Relaxed structures: KCr3O8

In KCr3O8, the spins of the Cr atoms were started parallel, alternating in sign from one plane of Cr to the next, or absent. The atoms, the lattice and the sizes of the moments relaxed in each state.

KCr3O8 (C2/m), spins ferromagnetic, relaxed in PBE (VASP):
{"group": "C2/m", "cell": {"a": 8.814, "b": 5.471, "c": 7.819, "beta": 93.53}, "sites": [["Cr", "2c", 0, 0, 0.5], ["Cr", "4i", 0.1359, 0.5, 0.2962], ["K", "2a", 0, 0, 0], ["O", "4i", 0.186, 0.5, 0.1007], ["O", "4i", 0.2137, 0, 0.5656], ["O", "8j", 0.0308, 0.2467, 0.3253]]}

KCr3O8 (C2/m), spins alternating (010) planes, relaxed in PBE (VASP):
{"group": "C2/m", "cell": {"a": 8.878, "b": 5.469, "c": 7.805, "beta": 93.48}, "sites": [["Cr", "2c", 0, 0, 0.5], ["Cr", "4i", 0.1379, 0.5, 0.2946], ["K", "2a", 0, 0, 0], ["O", "4i", 0.1846, 0.5, 0.0975], ["O", "4i", 0.2109, 0, 0.5699], ["O", "8j", 0.0353, 0.2457, 0.3267]]}

KCr3O8 (C2/m), no spin, relaxed in PBE (VASP):
{"group": "C2/m", "cell": {"a": 8.988, "b": 5.427, "c": 7.743, "beta": 92.71}, "sites": [["Cr", "2c", 0, 0, 0.5], ["Cr", "4i", 0.1449, 0.5, 0.2904], ["K", "2a", 0, 0, 0], ["O", "4i", 0.1792, 0.5, 0.0867], ["O", "4i", 0.1981, 0, 0.5853], ["O", "8j", 0.0474, 0.2421, 0.3379]]}
